Monoclinic Ge4OS3 from first principles

The starting structure is that of GeS (Pnma), with 1/4 of the S replaced by O in one ordered arrangement.

How was it computed?
Structure relaxed by rev-vdW-DF2 in the program VASP.

Computing times, on virtual CPUs of a shared server
Method | k-points | One run
rev-vdW-DF2 (VASP) | 6×7×3 | not given
r2SCAN (GPAW) | 6×7×3 | 4 min on 4 CPUs
One run is the wall time to compute the 8-atom cell from scratch, at fixed geometry with those k-points, plus any analysis of its bands, orbitals and charges, which differs between methods.

The formation energy's elemental references include the S8 molecule.

Where are the atoms?
The crystal is monoclinic (Pm). Its primitive cell in extended XYZ format, in Å:
8
Lattice="4.4245 0 -0.1122 0 3.5132 0 -0.2653 0 10.1905" pbc="T T T"
O 0.037 0 8.415
S 2.153 1.757 6.713
S 2.151 0 3.473
S 4.29 1.757 1.329
Ge 1.028 1.757 8.953
Ge 2.646 0 1.088
Ge 3.803 0 6.454
Ge 0.528 1.757 3.888

What does the calculation predict?
Property | rev-vdW-DF2
Formation energy (eV/atom) | −0.559

What is known of its stability?
At 0 K, rev-vdW-DF2 finds a vibration that is very soft or unstable.